Computed properties of ZrAuSn (P63/mmc)

This crystal was modelled from ZrCuSn (Pnma) by replacing Cu by Au, then relaxing it anew from a structure of space group P63/mmc.

The geometry is from r2SCAN (VASP, 450 eV cutoff) under symmetry constraints. Values from PBEsol (VASP) and the machine-learned potential PET-OMAD-S follow a separate relaxation.

Computing times, on virtual CPUs of a shared Intel Xeon server
Method | k-points | One run
r2SCAN (VASP) | 9×9×5 | not given
r2SCAN (GPAW) | 9×9×5 | 4.8 min on 6 CPUs
PBEsol (VASP) | 9×9×5 | not given
SCAN+rVV10 (VASP) | 9×9×5 | not given
revTPSS (VASP) | 9×9×5 | not given
HSE06 (VASP) | 5×5×3 | not given
PET-OMAD-S | n/a | under 1 s on 1 CPU
One run is the wall time to compute the 6-atom cell from scratch, at fixed geometry with those k-points, plus any analysis of its bands, orbitals and charges, which differs between methods.

A machine-learned potential finds that this structure, once disturbed, distorts and gains at least 12 meV per atom.

data_ZrAuSn
_symmetry_space_group_name_H-M 'P63/mmc'
_symmetry_Int_Tables_number 194
_cell_length_a 4.703
_cell_length_b 4.703
_cell_length_c 6.43
_cell_angle_alpha 90
_cell_angle_beta 90
_cell_angle_gamma 120
loop_
_atom_site_label
_atom_site_fract_x
_atom_site_fract_y
_atom_site_fract_z
Au1 0.3333 0.6667 0.25
Zr1 0 0 0
Sn1 0.6667 0.3333 0.25

At 0 K, PET-OMAD-S finds it unstable, with imaginary vibration at the zone centre (down to 66i cm⁻¹). In r2SCAN another structure, of space group Pnma, lies 25 meV/atom lower.

Formation energy (eV/atom): r2SCAN gives −0.467, PBEsol gives −0.512, PET-OMAD-S gives −0.513
Volume per atom (Å³): r2SCAN gives 20.53, PBEsol gives 20.00, PET-OMAD-S gives 19.87
Bulk modulus (GPa): PET-OMAD-S gives 119

It has no band gap in r2SCAN.